Relaxed structures: NiTeO4

One point defect at a time was put into NiTeO4: O vacancy (next to 1 Ni and 2 Te); Ni vacancy; Li interstitial. The perfect cell has 24 atoms. Its lattice was held, and the atoms relaxed.

NiTeO4 (Imma), spin-polarized, not the ground state, relaxed in r2SCAN:
{"group": "Imma", "cell": {"a": 5.979, "b": 6.093, "c": 8.562}, "sites": [["Ni", "4c", 0.25, 0.25, 0.25], ["O", "8h", 0, 0.0239, 0.2189], ["O", "8i", 0.2206, 0.25, 0.0031], ["Te", "4a", 0, 0, 0]]}

A neutral O vacancy (next to 1 Ni and 2 Te) in NiTeO4 (Imma), 24-atom cell, spin-polarized, not the ground state, relaxed in r2SCAN:
23
Lattice="-5.9793 0 0 0 -6.0929 0 0 0 8.5623" pbc="T T T"
O -1.202 -1.442 0.048
Te -0.333 -5.77 0.11
O -5.863 -2.874 1.703
O -5.877 -0.166 1.876
Ni -1.396 -1.632 2.097
Ni -4.414 -1.546 2.19
O -2.959 -2.95 2.401
O -2.9 -0.225 2.414
O -4.312 -1.563 4.221
O -4.296 -4.654 4.258
O -1.667 -4.604 4.348
Te -3.005 -3.111 4.276
O -1.666 -1.611 4.294
Te -2.949 -0.06 4.293
O -3.116 -3.233 6.149
O -3.039 -6.01 6.16
Ni -4.583 -4.668 6.408
Ni -1.605 -4.551 6.5
O -0.101 -3.263 6.677
O -0.059 -5.972 6.798
Te -5.442 -2.655 8.369
O -4.733 -4.561 8.5
O -1.681 -4.555 8.553

A neutral O vacancy (next to 1 Ni and 2 Te) in NiTeO4 (Imma), 24-atom cell, spin-polarized, not the ground state, relaxed in PBEsol:
23
Lattice="-5.9366 0 0 0 -6.1433 0 0 0 8.4969" pbc="T T T"
Te -0.298 -5.84 0.112
O -1.242 -1.457 0.059
O -5.866 -2.892 1.744
O -5.871 -0.211 1.921
Ni -1.42 -1.623 2.081
Ni -4.408 -1.575 2.176
O -2.955 -2.946 2.341
O -2.915 -0.246 2.352
Te -2.978 -3.133 4.244
O -4.312 -1.579 4.185
O -1.625 -1.618 4.229
O -4.297 -4.684 4.254
O -1.629 -4.641 4.308
Te -2.936 -0.054 4.257
O -3.065 -3.276 6.142
O -3 -6.029 6.151
Ni -4.526 -4.691 6.371
Ni -1.56 -4.596 6.432
O -0.084 -3.32 6.574
O -0.039 -5.999 6.702
Te -5.439 -2.706 8.329
O -4.647 -4.606 8.435
O -1.606 -4.549 8.462

A neutral Ni vacancy in NiTeO4 (Imma), 24-atom cell, spin-polarized, not the ground state, relaxed in r2SCAN:
{"group": "P2/m", "cell": {"a": 5.979, "b": 6.093, "c": 8.562, "beta": 90.0}, "sites": [["Ni", "1a", 0, 0, 0], ["Ni", "1f", 0, 0.5, 0.5], ["Ni", "1h", 0.5, 0.5, 0.5], ["O", "2m", 0.0099, 0, 0.254], ["O", "2m", 0.4422, 0, 0.2778], ["O", "2n", 0.0142, 0.5, 0.2587], ["O", "2n", 0.4532, 0.5, 0.2512], ["O", "4o", 0.2147, 0.2225, 0.0333], ["O", "4o", 0.23, 0.2888, 0.4736], ["Te", "4o", 0.2343, 0.2463, 0.2489]]}

A neutral Ni vacancy in NiTeO4 (Imma), 24-atom cell, spin-polarized, not the ground state, relaxed in PBEsol:
{"group": "P2/m", "cell": {"a": 5.937, "b": 6.143, "c": 8.497, "beta": 90.0}, "sites": [["Ni", "1a", 0, 0, 0], ["Ni", "1f", 0, 0.5, 0.5], ["Ni", "1h", 0.5, 0.5, 0.5], ["O", "2m", 0.0075, 0, 0.2524], ["O", "2m", 0.4473, 0, 0.2808], ["O", "2n", 0.0128, 0.5, 0.2585], ["O", "2n", 0.4611, 0.5, 0.2532], ["O", "4o", 0.2161, 0.2203, 0.0297], ["O", "4o", 0.2317, 0.2921, 0.4774], ["Te", "4o", 0.2371, 0.246, 0.2486]]}

A neutral Li interstitial in NiTeO4 (Imma), 24-atom cell, spin-polarized, not the ground state, relaxed in r2SCAN:
{"group": "Pmm2", "cell": {"a": 5.979, "b": 6.093, "c": 8.562}, "sites": [["Li", "1b", 0, 0.5, 0.3562], ["Ni", "2e", 0.2511, 0, 0.2549], ["Ni", "2f", 0.2492, 0.5, 0.7545], ["O", "2e", 0.2202, 0, 0.012], ["O", "2e", 0.2769, 0, 0.5005], ["O", "2f", 0.2217, 0.5, 0.0018], ["O", "2f", 0.2732, 0.5, 0.5028], ["O", "2g", 0, 0.2311, 0.2292], ["O", "2g", 0, 0.2749, 0.7812], ["O", "2h", 0.5, 0.2257, 0.2824], ["O", "2h", 0.5, 0.2779, 0.7241], ["Te", "2g", 0, 0.2501, 0.0023], ["Te", "2h", 0.5, 0.2474, 0.5043]]}

A neutral Li interstitial in NiTeO4 (Imma), 24-atom cell, spin-polarized, not the ground state, relaxed in PBEsol:
{"group": "Pmm2", "cell": {"a": 5.937, "b": 6.143, "c": 8.497}, "sites": [["Li", "1b", 0, 0.5, 0.3579], ["Ni", "2e", 0.2511, 0, 0.2552], ["Ni", "2f", 0.2491, 0.5, 0.7545], ["O", "2e", 0.2248, 0, 0.0133], ["O", "2e", 0.272, 0, 0.4992], ["O", "2f", 0.2264, 0.5, 0.9995], ["O", "2f", 0.2694, 0.5, 0.5047], ["O", "2g", 0, 0.2283, 0.2325], ["O", "2g", 0, 0.2786, 0.7766], ["O", "2h", 0.5, 0.2217, 0.2783], ["O", "2h", 0.5, 0.2814, 0.7287], ["Te", "2g", 0, 0.2499, 0.002], ["Te", "2h", 0.5, 0.2472, 0.5047]]}
